Computed properties of Hf4MnFeIr2 (P4/mmm)

Hf4MnFeIr2 was derived from Hf2FeIr (Fm-3m) by making a 1 + 1 superlattice of Fe and Mn (001) planes.

The geometry is from PBEsol (VASP, 500 eV cutoff) under symmetry constraints. Single-point runs followed with SCAN+rVV10 (VASP). Values from the machine-learned potential SevenNet-0 follow a separate relaxation.

Computing times, on virtual CPUs of a shared AMD EPYC server
Method | k-points | One run
PBEsol (VASP) | 8×8×6 | not given
SCAN+rVV10 (VASP) | 8×8×6 | not given
LAK (VASP) | 8×8×6 | not given
SevenNet-0 | n/a | under 1 s on 1 CPU
PBEsol+DMFT (w2dynamics) | 8×8×6 | 16 min on 8 CPUs
One run is the wall time to compute the 8-atom cell from scratch, at fixed geometry with those k-points, plus any analysis of its bands, orbitals and charges, which differs between methods. DMFT's k-points and times are for primitive cells, which can have fewer atoms, and one run covers its bands and all the iterations of its loop.

The formation energy's elemental references include antiferromagnetic fcc Mn. The anisotropy is the energy with the spins across an axis, as a mean over such directions, less that with them along it. Here that axis is the crystal's main axis of symmetry. It is the spin-orbit part alone, with no dipolar or shape energy, for a perfectly ordered crystal at 0 K, from the magnetic force theorem on a finer k-mesh than the one listed (in the first method, 14×14×10). In tests on 17 metals, PBEsol gave the measured sign for 16, but came within a factor of two for only 10. SCAN+rVV10 is the meta-GGA SCAN with nonlocal correlation for dispersion forces. The spins were started parallel, and another order may lie lower.

The crystal is tetragonal, P4/mmm (No. 123), with a = 4.497 Å, c = 6.357 Å. Its sites are Mn 1a (0, 0, 0); Fe 1d (1/2, 1/2, 1/2); Hf 4i (0, 1/2, 0.250); Ir 1c (1/2, 1/2, 0), 1b (0, 0, 1/2).

Property | PBEsol | SevenNet-0 | SCAN+rVV10
Formation energy (eV/atom) | −0.663 | −0.676 | n/a
Spin moment per atom (μB) | 0.11 | n/a | 0.12
Volume per atom (Å³) | 16.07 | 16.69 | n/a
Magnetocrystalline anisotropy (positive for an easy axis), in meV/atom | 0.006 | n/a | n/a

It has no band gap in PBEsol. Dynamical mean-field theory (PBEsol+DMFT in w2dynamics; U = 6.6 eV and J = 0.82 eV on Fe d; U = 6 eV and J = 0.76 eV on Mn d) describes the paramagnet at 600 K. Such results depend on U and J. The paramagnet is a metal whose quasiparticles are damped, so its mass enhancement is rough. It has a mass enhancement of 1.9 and unscreened d moments of up to 0.8 μB.

At 0 K, SevenNet-0 finds a vibration that is very soft or unstable.